Relaxed structures: EuNi2As2

Biaxial strain was applied to EuNi2As2 in the (001) plane. Positive strain is tensile. The atoms and the rest of the lattice relaxed, so that the only stress is the imposed one.

EuNi2As2 (I4/mmm), -1.6% biaxial strain in the (001) plane, spin-polarized, relaxed in PBE (VASP):
{"group": "I4/mmm", "cell": {"a": 4.043, "c": 10.332}, "sites": [["As", "4e", 0, 0, 0.3684], ["Eu", "2a", 0, 0, 0], ["Ni", "4d", 0, 0.5, 0.25]]}

EuNi2As2 (I4/mmm), -0.8% biaxial strain in the (001) plane, spin-polarized, relaxed in PBE (VASP):
{"group": "I4/mmm", "cell": {"a": 4.076, "c": 10.23}, "sites": [["As", "4e", 0, 0, 0.3677], ["Eu", "2a", 0, 0, 0], ["Ni", "4d", 0, 0.5, 0.25]]}

EuNi2As2 (I4/mmm), +0.8% biaxial strain in the (001) plane, spin-polarized, relaxed in PBE (VASP):
{"group": "I4/mmm", "cell": {"a": 4.142, "c": 10.049}, "sites": [["As", "4e", 0, 0, 0.3662], ["Eu", "2a", 0, 0, 0], ["Ni", "4d", 0, 0.5, 0.25]]}

EuNi2As2 (I4/mmm), +1.6% biaxial strain in the (001) plane, spin-polarized, relaxed in PBE (VASP):
{"group": "I4/mmm", "cell": {"a": 4.175, "c": 9.976}, "sites": [["As", "4e", 0, 0, 0.3654], ["Eu", "2a", 0, 0, 0], ["Ni", "4d", 0, 0.5, 0.25]]}

EuNi2As2 (I4/mmm), +1.6% biaxial strain in the (001) plane, other dimensions held, spin-polarized, relaxed in PBE (VASP):
{"group": "I4/mmm", "cell": {"a": 4.175, "c": 10.138}, "sites": [["As", "4e", 0, 0, 0.3647], ["Eu", "2a", 0, 0, 0], ["Ni", "4d", 0, 0.5, 0.25]]}
